Ga4Sb3Bi (Amm2)

This crystal was built from Ga4As3Bi (P-4m2; itself made from GaAs by substitution) by replacing As by Sb, then relaxing it anew from a structure of space group Amm2.

Method
Structure relaxed by PBE in the program GPAW. Relaxed separately: the machine-learned potential PET-OMAD-S.

Computing times, on virtual CPUs of a shared server
Method | k-points | One run
PBE (GPAW) | 6×4×4 | 2.6 min on 2 CPUs
PET-OMAD-S | n/a | under 1 s on 1 CPU
One run is the wall time to compute the 8-atom cell from scratch, at fixed geometry with those k-points, plus any analysis of its bands, orbitals and charges, which differs between methods.

Structure
Orthorhombic, Amm2 (No. 38), with a = 4.437 Å, b = 8.870 Å, c = 12.512 Å
Ga 2b (1/2, 0, 0.3712), 4d (0, 0.246, 0.1267), 2b (1/2, 0, 0.8752)
Sb 2a (0, 0, 0.0000), 4e (1/2, 0.250, 1/4)
Bi 2a (0, 0, 0.5002)

Properties
Property | PBE | PET-OMAD-S
Formation energy (eV/atom) | −0.126 | −0.074
Volume per atom (Å³) | 30.77 | 29.25
Bulk modulus (GPa) | n/a | 46

It has no band gap in PBE.

Stability
At 0 K, PET-OMAD-S finds no imaginary vibration in a supercell of 16 atoms. In PBE another structure, of space group P-43m, lies 5 meV/atom lower.